Relaxed structures: GeSi3

In GeSi3, every Ge atom was replaced by C or Sn. Each began in the structure of GeSi3, and the atoms and the lattice relaxed within its symmetry.

GeSi3 (P-3m1), relaxed in SG4 (VASP):
{"group": "P-3m1", "cell": {"a": 3.85, "c": 12.72}, "sites": [["Ge", "2d", "1/3", "2/3", 0.2191], ["Si", "2d", "1/3", "2/3", 0.0301], ["Si", "2d", "1/3", "2/3", 0.5306], ["Si", "2d", "1/3", "2/3", 0.7156]]}

GeSi3 (P-3m1), relaxed in HSE06 (our DFT code):
{"group": "P-3m1", "cell": {"a": 3.869, "c": 12.783}, "sites": [["Ge", "2d", "1/3", "2/3", 0.2192], ["Si", "2d", "1/3", "2/3", 0.0302], ["Si", "2d", "1/3", "2/3", 0.5306], ["Si", "2d", "1/3", "2/3", 0.7157]]}

GeSi3 (P-3m1), relaxed in LDA (CP2K):
{"group": "P-3m1", "cell": {"a": 3.826, "c": 12.655}, "sites": [["Ge", "2d", "1/3", "2/3", 0.2191], ["Si", "2d", "1/3", "2/3", 0.0304], ["Si", "2d", "1/3", "2/3", 0.5308], ["Si", "2d", "1/3", "2/3", 0.716]]}

CSi3 (P-3m1), relaxed in LDA (CP2K):
{"group": "P-3m1", "cell": {"a": 3.349, "c": 11.664}, "sites": [["C", "2d", "1/3", "2/3", 0.2079], ["Si", "2d", "1/3", "2/3", 0.046], ["Si", "2d", "1/3", "2/3", 0.5464], ["Si", "2d", "1/3", "2/3", 0.7456]]}

SnSi3 (P-3m1), relaxed in SG4 (VASP):
{"group": "P-3m1", "cell": {"a": 3.998, "c": 13.311}, "sites": [["Si", "2d", "1/3", "2/3", 0.0261], ["Si", "2d", "1/3", "2/3", 0.527], ["Si", "2d", "1/3", "2/3", 0.7033], ["Sn", "2d", "1/3", "2/3", 0.2209]]}

SnSi3 (P-3m1), relaxed in HSE06 (our DFT code):
{"group": "P-3m1", "cell": {"a": 4.023, "c": 13.361}, "sites": [["Si", "2d", "1/3", "2/3", 0.0267], ["Si", "2d", "1/3", "2/3", 0.5274], ["Si", "2d", "1/3", "2/3", 0.7042], ["Sn", "2d", "1/3", "2/3", 0.2218]]}

SnSi3 (P-3m1), relaxed in LDA (CP2K):
{"group": "P-3m1", "cell": {"a": 3.973, "c": 13.198}, "sites": [["Si", "2d", "1/3", "2/3", 0.0268], ["Si", "2d", "1/3", "2/3", 0.5276], ["Si", "2d", "1/3", "2/3", 0.7049], ["Sn", "2d", "1/3", "2/3", 0.2215]]}

SnSi3 (P-3m1), held on the lattice of GeSi3, relaxed in r2SCAN (our DFT code):
{"group": "P-3m1", "cell": {"a": 3.868, "c": 12.789}, "sites": [["Si", "2d", "1/3", "2/3", 0.0249], ["Si", "2d", "1/3", "2/3", 0.5262], ["Si", "2d", "1/3", "2/3", 0.7035], ["Sn", "2d", "1/3", "2/3", 0.2195]]}

SnSi3 (P-3m1), held on the lattice of GeSi3, relaxed in HSE06 (our DFT code):
{"group": "P-3m1", "cell": {"a": 3.87, "c": 12.78}, "sites": [["Si", "2d", "1/3", "2/3", 0.0252], ["Si", "2d", "1/3", "2/3", 0.5261], ["Si", "2d", "1/3", "2/3", 0.7037], ["Sn", "2d", "1/3", "2/3", 0.2199]]}

SnSi3 (P-3m1), held on the lattice of GeSi3, relaxed in LDA (CP2K):
{"group": "P-3m1", "cell": {"a": 3.826, "c": 12.65}, "sites": [["Si", "2d", "1/3", "2/3", 0.0252], ["Si", "2d", "1/3", "2/3", 0.5263], ["Si", "2d", "1/3", "2/3", 0.7043], ["Sn", "2d", "1/3", "2/3", 0.2196]]}
